Computed properties of Na10In2Se3S5 (P1)

This crystal was built from Na5InS4 (P21/m) by replacing 37.5% of the S by Se in an ordered pattern.

How was it computed?
The geometry is from PBEsol (VASP, 450 eV cutoff). Single-point runs followed with the hybrid HSE06@PBE (GPAW).

Computing times, on virtual CPUs of a shared server
Method | k-points | One run
PBEsol (VASP) | 3×3×3 | not given
HSE06@PBE (GPAW) | 2×2×2 | 3 min on 6 CPUs
One run is the wall time to compute the 20-atom cell from scratch, at fixed geometry with those k-points, plus any analysis of its bands, orbitals and charges, which differs between methods.

The formation energy's elemental references include the S8 molecule.

Where are the atoms?
The crystal is triclinic (P1). Its primitive cell in fractional coordinates:
a, b, c = 6.784, 8.968, 7.917 Å; α, β, γ = 89.9°, 90.62°, 89.87°
Na 0.3532 0.4847 0.3329
Na 0.6536 0.979 0.6727
Na 0.6707 0.5177 0.6674
Na 0.3375 0.0129 0.3392
Na 0.0246 0.7423 0.4665
Na 0.9757 0.2421 0.5291
Na 0.3355 0.7559 0.8405
Na 0.6795 0.2574 0.1548
Na 0.997 0.9945 0.9915
Na 0.0043 0.5152 0.0092
Se 0.2254 0.2499 0.1266
Se 0.7741 0.9821 0.3288
Se 0.2217 0.4851 0.6714
S 0.7579 0.7492 0.8801
S 0.2314 0.0192 0.676
S 0.766 0.5231 0.3244
S 0.2702 0.7494 0.177
S 0.7251 0.2476 0.8168
In 0.3607 0.2458 0.8216
In 0.636 0.7469 0.1735

What does the calculation predict?
Property | Method and value
Band gap (eV) | PBEsol gives 1.76, HSE06@PBE gives 2.72
Formation energy (eV/atom) | PBEsol gives −1.001
Volume per atom (Å³) | PBEsol gives 24.08

In PBEsol the gap is direct; the valence edge is mainly S p and Se p; the conduction edge is mainly In s, S s and Na s.

What is known of its stability?
At 0 K, the machine-learned potential MACE-MPA-0 finds no imaginary vibration in a supercell of 80 atoms.